Orthorhombic HoEuReB2 from first principles

The starting structure is that of Ho2ReC2 (Pnma), with the Ho on one of its sites replaced by Eu, and C replaced by B.

Method
VASP relaxed the atoms and the lattice in PBE+U, with PBE PAW potentials (B, Eu, Ho_3, Re), a 520 eV cutoff, Gaussian smearing of 0.1 eV, U = 6 eV on Eu f and 4×5×3 k-points along the computed cell's own vectors. The spins are collinear and spin–orbit coupling is left out, so no moment has an orbital part. An atom's moment is the part within a sphere round it, so the atoms' moments needn't add up to the cell's. In a test, a search of spin orders like the one below ended with antiparallel spins for three in four known antiferromagnets, and with parallel ones for seven in eight ferromagnets.

Computing times, on virtual CPUs of a shared Intel Xeon server
Method | k-points | Work | Runs | Total CPU time
PBE+U (VASP) | 4×5×3 | 1 cell of 20 atoms, relaxed | 9 | 54 h
A total includes any relaxation, mostly from another method's geometry, and further runs for band edges, spin states, other properties or references, whose cells and meshes can differ.

The 4f electrons of Ho are frozen in the core, as in Ho³⁺, so no computed moment includes theirs. By Hund's rules the free ion has 10 μB, from spin and orbit together, and a crystal's field can lower that. The PBE+U formation energy is against the pure elements, each relaxed by the same method, and has no fitted corrections. In a test on known compounds, such values lay typically 0.05 eV per atom from measured enthalpies, and over 0.18 in one case of ten.

Results
Property | Method and value
Net spin moment of the 20-atom cell, without the 4f electrons of Ho | PBE+U gives 0.00 μB
Formation energy | PBE+U gives 0.088 eV/atom
Volume | PBE+U gives 19.48 Å³ per atom

In PBE+U the state given has antiparallel spins that cancel, and no gap or one of under 0.1 eV. Its spins started with sizes of 7 μB on Eu. The crystal was first relaxed from a start with parallel spins, and two other patterns of signs were then tried at that geometry. The lower lay 1 meV per atom of Eu below the first state, so it was relaxed in its turn and is the one given. The first had parallel spins, with a net moment of 28.43 μB for this cell. So small a difference leaves the true order open. The relaxation kept the symmetry of the atoms and their starting spins. Any distortions of under 0.02 Å were then averaged out.

As the formation energy is positive, the crystal is unstable against its elements in this method.

Structure
The crystal is orthorhombic (Pnma). Its 20-atom cell in JSON:
{"lattice_angstrom": [[7.0147, 0.0, 0.0], [0.0, 5.3291, 0.0], [0.0, 0.0, 10.4225]], "species": ["B", "B", "B", "B", "B", "B", "B", "B", "Eu", "Eu", "Eu", "Eu", "Ho", "Ho", "Ho", "Ho", "Re", "Re", "Re", "Re"], "fractional": [[0.678, 0.25, 0.4624], [0.322, 0.75, 0.5376], [0.178, 0.25, 0.0377], [0.822, 0.75, 0.9624], [0.5415, 0.25, 0.7627], [0.9585, 0.75, 0.2627], [0.0415, 0.25, 0.7373], [0.4585, 0.75, 0.2373], [0.9767, 0.25, 0.2847], [0.5233, 0.75, 0.7847], [0.4767, 0.25, 0.2153], [0.0233, 0.75, 0.7153], [0.3176, 0.25, 0.5484], [0.1824, 0.75, 0.0484], [0.8176, 0.25, 0.9516], [0.6824, 0.75, 0.4516], [0.7696, 0.25, 0.6429], [0.7304, 0.75, 0.1429], [0.2696, 0.25, 0.8571], [0.2304, 0.75, 0.3571]]}

Spin moments in μB, without the 4f electrons of Ho, in the same order of atoms:
PBE+U: −0.01 0.01 −0.01 0.01 0.00 0.00 0.00 0.00 6.67 −6.67 6.67 −6.67 0.03 −0.03 0.03 −0.03 0.06 −0.06 0.06 −0.06